Relaxed structures: CsH2I

In CsH2I, every Cs atom was replaced by Li or Na. Each began in the structure of CsH2I, and the atoms and the lattice relaxed within its symmetry.

NaH2I (Pmmn), relaxed in PBEsol (Quantum ESPRESSO) (doubtful: two programs disagree under PBEsol):
{"group": "Pmmn", "origin": 2, "cell": {"a": 4.418, "b": 4.457, "c": 10.177}, "sites": [["H", "4e", 0.25, 0.6649, 0.4715], ["I", "2a", 0.25, 0.25, 0.1692], ["Na", "2a", 0.25, 0.25, 0.8599]]}

NaH2I (Pmmn), relaxed in r2SCAN+D3(BJ) (our DFT code):
{"group": "Pmmn", "origin": 2, "cell": {"a": 4.429, "b": 4.449, "c": 9.741}, "sites": [["H", "4e", 0.25, 0.6665, 0.4861], ["I", "2a", 0.25, 0.25, 0.1769], ["Na", "2a", 0.25, 0.25, 0.8528]]}
